Relaxed structures: Zr2Ge2PCl

In Zr2Ge2PCl, one P atom in 4 was replaced by N or Se. All runs used one cell of 24 atoms, in which the atoms and the lattice relaxed.

N substituting for P in Zr2Ge2PCl (P4mm), 1 in 4, relaxed in PBE (Quantum ESPRESSO):
{"group": "I4mm", "cell": {"a": 7.265, "c": 16.433}, "sites": [["Cl", "8c", 0.2375, 0.2375, 0.3107], ["Ge", "8d", 0, 0.2484, 0.9948], ["Ge", "8d", 0, 0.2518, 0.5058], ["N", "2a", 0, 0, 0.1622], ["P", "2a", 0, 0, 0.6935], ["P", "4b", 0, 0.5, 0.1913], ["Zr", "2a", 0, 0, 0.3777], ["Zr", "2a", 0, 0, 0.8582], ["Zr", "4b", 0, 0.5, 0.3659], ["Zr", "8c", 0.23, 0.23, 0.1372]]}

Se substituting for P in Zr2Ge2PCl (P4mm), 1 in 4, relaxed in PBE (Quantum ESPRESSO):
{"group": "I4mm", "cell": {"a": 7.405, "c": 16.322}, "sites": [["Cl", "8c", 0.2494, 0.2494, 0.8127], ["Ge", "8d", 0, 0.2501, 0.9988], ["Ge", "8d", 0, 0.2504, 0.4984], ["P", "2a", 0, 0, 0.6886], ["P", "4b", 0, 0.5, 0.19], ["Se", "2a", 0, 0, 0.1925], ["Zr", "2a", 0, 0, 0.3684], ["Zr", "2a", 0, 0, 0.8649], ["Zr", "4b", 0, 0.5, 0.3647], ["Zr", "8c", 0.2445, 0.2445, 0.6342]]}
